Ga4B2As3Sb3 (P3m1)

The starting structure is that of GaAs (F-43m), with 1/2 of the As replaced by Sb and 1/3 of the Ga replaced by B in one ordered arrangement.

How was it computed?
r2SCAN: meta-GGA DFT (VASP), gave the structure
PBEsol: plane-wave DFT (GPAW), relaxed for itself
MACE-MPA-0: machine-learned potential, relaxed for itself
SG4: plane-wave DFT (VASP), relaxed for itself

Computing times, on virtual CPUs of a shared Intel Xeon server
Method | k-points | One run
r2SCAN (VASP) | 8×8×2 | not given
r2SCAN (GPAW) | 8×8×2 | 25 min on 8 CPUs
PBEsol (GPAW) | 8×8×2 | 2.2 min on 4 CPUs
SG4 (VASP) | 8×8×2 | not given
LAK (VASP) | 8×8×2 | not given
HSE06 (VASP) | 3×3×1 | not given
MACE-MPA-0 | n/a | under 1 s on 1 CPU
One run is the wall time to compute the 12-atom cell from scratch, at fixed geometry with those k-points, plus any analysis of its bands, orbitals and charges, which differs between methods. Semilocal runs correct the energies, forces and stresses of HSE06 (VASP) for a coarse k-mesh, and a single run's time leaves them out.

The hardness isn't simulated, but is estimated as 0.151 times the shear modulus, by Teter's empirical rule. In tests on known covalent crystals, that was typically within 20% of the measured hardness, and at times 50% off. It leaves out the hardening of real samples by alloying, dopants and other defects. SG4 is a GGA for solids, built on the semiclassical atom's expansion to fourth order.

Where are the atoms?
The crystal is trigonal (P3m1). Its primitive cell in extended XYZ format, in Å:
12
Lattice="3.9949 0 0 -1.9974 3.4596 0 0 0 19.7278" pbc="T T T"
B 0 0 0.112
B 0 0 9.764
Ga 0 2.306 3.016
Ga 1.997 1.153 6.713
Ga 0 2.306 13.105
Ga 1.997 1.153 16.783
As 0 0 2.178
As 1.997 1.153 9.148
As 1.997 1.153 19.216
Sb 0 2.306 5.647
Sb 0 0 12.039
Sb 0 2.306 15.712

What does the calculation predict?
Method | Formation energy (eV/atom) | Bulk modulus (GPa) | Vickers hardness estimate (GPa) | Shear modulus (GPa)
r2SCAN | 0.101 | n/a | n/a | n/a
PBEsol | 0.186 | n/a | n/a | n/a
MACE-MPA-0 | 0.149 | 60 | 3.5 | 23
SG4 | 0.227 | 67 | 4.6 | 30

What is known of its stability?
At 0 K, MACE-MPA-0 finds no imaginary vibration in a supercell of 48 atoms. In r2SCAN it is unstable against its elements.